Crystal record: SrRuCdH6 (Cm)

SrRuCdH6 was built from BaRuCdH6 (Cm) by replacing Ba by Sr.

How was it computed?
r2SCAN: meta-GGA DFT (our DFT code), gave the structure
HSE06: hybrid DFT (Quantum ESPRESSO), at the r2SCAN geometry
PBEsol: plane-wave DFT (our DFT code), relaxed for itself

Computing times, on virtual CPUs of a shared AMD EPYC server
Method | k-points | One run
r2SCAN (our DFT code) | 6×6×5 | 45 s on 1 CPU
PBEsol (our DFT code) | 6×6×5 | 25 s on 1 CPU
MS2 (GPAW) | 6×6×5 | not given
MVS (VASP) | 6×6×5 | not given
HSE06 (Quantum ESPRESSO) | 3×3×3 | not given
DD-PBE0 (VASP) | 3×3×3 | not given
RPA@r2SCAN (VASP) | n/a | not given
HSE06+BSE (VASP) | 8×8×7 | not given
One run is the wall time to compute the 9-atom cell from scratch, at fixed geometry with those k-points, plus any analysis of its bands, orbitals and charges, which differs between methods. One run of DD-PBE0 (VASP) leaves out the run for its permittivity. The time of a method with +BSE in its name includes its semilocal bands and screening, but not the run whose gap it borrows. The RPA's time for a cell covers about twenty starts of its program, on the primitive cell and several k-meshes, which count as one run.

An atom moved by 0.9 Å as the cell relaxed, so its bonds may not be those that it was built with. The cell's proportions changed by 66% as it relaxed. To within 0.02 Å, the relaxed crystal has the higher symmetry R3m. In a test of crystals so near a higher symmetry, about one in twenty had stopped over 1 meV per atom short of its minimum. The HSE06 k-mesh misses a band edge, which was reached by a step of 0.24 eV along the r2SCAN bands.

What does the calculation predict?
Method | Band gap (eV) | Formation energy (eV/atom) | Volume per atom (Å³) | Mean static permittivity
r2SCAN | 2.69 | −0.356 | 11.15 | 14.2
HSE06 | 3.51 | n/a | n/a | n/a
PBEsol | 2.30 | −0.336 | 10.73 | 15.0

In r2SCAN the gap is nearly direct; the valence edge is mainly Ru d. Excitons were added by the Bethe-Salpeter equation (HSE06+BSE, in VASP), on r2SCAN bands moved rigidly to the gap of HSE06. In tests, such excitons' binding energies lay 10 to 90% above those of published calculations. The ions are held still. In a polar crystal their screening weakens the real binding, at times severalfold if it is well under 1 eV. The equation's k-mesh and limited bands can put its refractive index 5% off, or 10% near the absorption edge. HSE06's gap is often 1 to 3 eV too narrow in a wide-gap crystal, and about 1 eV in a thin film, which puts the excitons too low by as much, and an index up to 15% too high. In HSE06+BSE, the lowest direct exciton's binding energy is 0.84 eV, the lowest bright exciton's energy is 3.00 eV and the mean refractive index at 589 nm is 2.45. The binding energy counts from the smallest direct gap, and that exciton is dark or weak.

What is known of its stability?
At 0 K, r2SCAN finds no imaginary vibration at the zone centre. The RPA's numerical error is about 5 meV per atom in a crystal with a clear gap and 15 in one without, or at times three times that, so it doesn't resolve smaller differences. In RPA@r2SCAN (VASP), at the r2SCAN geometry, this crystal's formation energy from the elements is −0.271 eV/atom.

Where are the atoms?
The crystal is monoclinic (Cm). Its primitive cell in JSON:
{"lattice_angstrom": [[4.1796, -2.4858, -1.0419], [4.1796, 2.4858, -1.0419], [-1.6478, 0.0, 5.2402]], "species": ["H", "H", "H", "H", "H", "H", "Ru", "Cd", "Sr"], "fractional": [[0.0504, 0.0504, 0.3746], [0.5085, 0.5085, 0.8128], [0.0567, 0.5088, 0.814], [0.5088, 0.0567, 0.814], [0.05, 0.5316, 0.3725], [0.5316, 0.05, 0.3725], [0.2795, 0.2795, 0.5789], [0.5802, 0.5802, 0.48], [0.0527, 0.0527, 0.8982]]}